Computed properties of Ti2InTe4 (P2/m)

Ti2InTe4 was built from Zr2InTe4 (P2/m) by replacing Zr by Ti.

Method
The DFT code relaxed the cell in r2SCAN, with the DFT code's soft PAW datasets, plane waves to 500 eV, Gaussian smearing of 0.1 eV. A copy was also relaxed with the hybrid HSE06 and PBEsol.

Computing times, on virtual CPUs of a shared Intel Xeon server
Method | k-points | One run
r2SCAN | 5×9×4 | 2.2 min on 1 CPU
PBEsol | 5×9×4 | 69 s on 1 CPU
r2SCAN+SOC | 5×9×4 | 3.8 min on 2 CPUs
HISS | 4×7×3 | 2.3 min on 2 CPUs
HSE06 | 4×7×3 | 2 min on 2 CPUs
One run is the wall time to compute the 7-atom cell from scratch, at fixed geometry with those k-points, plus any analysis of its bands, orbitals and charges, which differs between methods.

HSE06 tends to make a metal's bands too wide and its moments too large, so a GGA is often nearer to measurement. The density of states is a broadened average over interpolated bands, and can be 20% or more from the value at the Fermi level itself.

Structure
data_Ti2InTe4
_symmetry_space_group_name_H-M 'P2/m'
_symmetry_Int_Tables_number 10
_cell_length_a 6.669
_cell_length_b 3.85
_cell_length_c 8.46
_cell_angle_alpha 90
_cell_angle_beta 91.17
_cell_angle_gamma 90
loop_
_atom_site_label
_atom_site_fract_x
_atom_site_fract_y
_atom_site_fract_z
Ti1 0 0 0.5
Ti2 0.5 0.5 0.5
In1 0 0 0
Te1 0.3297 0 0.3014
Te2 0.1726 0.5 0.6996

Stability
At 0 K, PBEsol finds no imaginary vibration at the zone centre.

Properties
Formation energy (eV/atom): r2SCAN gives −0.690, HSE06 gives −0.688, PBEsol gives −0.583
Volume per atom (Å³): r2SCAN gives 31.03, HSE06 gives 30.77, PBEsol gives 29.08
Bulk modulus (GPa): r2SCAN gives 28, HSE06 gives 28, PBEsol gives 31
Density of states at E_F (states/eV per atom): r2SCAN gives 0.68, HSE06 gives 0.49, PBEsol gives 0.65
Shear modulus (GPa): r2SCAN gives 17, HSE06 gives 17, PBEsol gives 18

It has no band gap in r2SCAN, and the states at the Fermi level are mainly Ti d. It has none in HISS or HSE06 either. With 7×12×6 k-points in place of 5×9×4, r2SCAN gives a density of states at E_F of 0.62 states/eV per atom.